Relaxed structures: KIn2ClBr2

In KIn2ClBr2, every K atom was replaced by Na, Rb or Cs. Each began in the structure of KIn2ClBr2, and the atoms and the lattice relaxed within its symmetry.

KIn2ClBr2 (I4/mmm), relaxed in HSE06:
{"group": "I4/mmm", "cell": {"a": 4.664, "c": 19.901}, "sites": [["Br", "4e", 0, 0, 0.1643], ["Cl", "2b", 0, 0, 0.5], ["In", "4e", 0, 0, 0.3382], ["K", "2a", 0, 0, 0]]}

NaIn2ClBr2 (I4/mmm), unstable to distortion according to a learned potential, relaxed in PBEsol:
{"group": "I4/mmm", "cell": {"a": 4.472, "c": 18.777}, "sites": [["Br", "4e", 0, 0, 0.1502], ["Cl", "2b", 0, 0, 0.5], ["In", "4e", 0, 0, 0.3408], ["Na", "2a", 0, 0, 0]]}

NaIn2ClBr2 (I4/mmm), unstable to distortion according to a learned potential, relaxed in HSE06:
{"group": "I4/mmm", "cell": {"a": 4.59, "c": 19.548}, "sites": [["Br", "4e", 0, 0, 0.1436], ["Cl", "2b", 0, 0, 0.5], ["In", "4e", 0, 0, 0.3454], ["Na", "2a", 0, 0, 0]]}

RbIn2ClBr2 (I4/mmm), relaxed in PBEsol:
{"group": "I4/mmm", "cell": {"a": 4.59, "c": 19.641}, "sites": [["Br", "4e", 0, 0, 0.1725], ["Cl", "2b", 0, 0, 0.5], ["In", "4e", 0, 0, 0.3363], ["Rb", "2a", 0, 0, 0]]}

RbIn2ClBr2 (I4/mmm), relaxed in HSE06:
{"group": "I4/mmm", "cell": {"a": 4.72, "c": 20.179}, "sites": [["Br", "4e", 0, 0, 0.1716], ["Cl", "2b", 0, 0, 0.5], ["In", "4e", 0, 0, 0.3355], ["Rb", "2a", 0, 0, 0]]}

CsIn2ClBr2 (I4/mmm), relaxed in PBEsol:
{"group": "I4/mmm", "cell": {"a": 4.683, "c": 19.982}, "sites": [["Br", "4e", 0, 0, 0.1779], ["Cl", "2b", 0, 0, 0.5], ["Cs", "2a", 0, 0, 0], ["In", "4e", 0, 0, 0.3342]]}

CsIn2ClBr2 (I4/mmm), relaxed in HSE06:
{"group": "I4/mmm", "cell": {"a": 4.82, "c": 20.594}, "sites": [["Br", "4e", 0, 0, 0.1785], ["Cl", "2b", 0, 0, 0.5], ["Cs", "2a", 0, 0, 0], ["In", "4e", 0, 0, 0.3321]]}

RbIn2ClBr2 (I4/mmm), held on the lattice of KIn2ClBr2, relaxed in r2SCAN:
{"group": "I4/mmm", "cell": {"a": 4.616, "c": 19.69}, "sites": [["Br", "4e", 0, 0, 0.1725], ["Cl", "2b", 0, 0, 0.5], ["In", "4e", 0, 0, 0.3365], ["Rb", "2a", 0, 0, 0]]}

RbIn2ClBr2 (I4/mmm), held on the lattice of KIn2ClBr2, relaxed in PBEsol:
{"group": "I4/mmm", "cell": {"a": 4.537, "c": 19.357}, "sites": [["Br", "4e", 0, 0, 0.1724], ["Cl", "2b", 0, 0, 0.5], ["In", "4e", 0, 0, 0.337], ["Rb", "2a", 0, 0, 0]]}

RbIn2ClBr2 (I4/mmm), held on the lattice of KIn2ClBr2, relaxed in HSE06:
{"group": "I4/mmm", "cell": {"a": 4.665, "c": 19.89}, "sites": [["Br", "4e", 0, 0, 0.1715], ["Cl", "2b", 0, 0, 0.5], ["In", "4e", 0, 0, 0.3362], ["Rb", "2a", 0, 0, 0]]}
